Relaxed structures: RuFe5Pt2

In RuFe5Pt2, every Ru atom was replaced by Ni, Cu or Os. Each began in the structure of RuFe5Pt2, and the atoms and the lattice relaxed within its symmetry.

RuFe5Pt2 (Cmmm), spin-polarized, relaxed in PBE (VASP):
{"group": "Cmmm", "cell": {"a": 7.405, "b": 7.54, "c": 3.754}, "sites": [["Fe", "2b", 0, 0.5, 0], ["Fe", "4e", 0.25, 0.25, 0], ["Fe", "4h", 0.2459, 0, 0.5], ["Pt", "4j", 0, 0.2561, 0.5], ["Ru", "2a", 0, 0, 0]]}
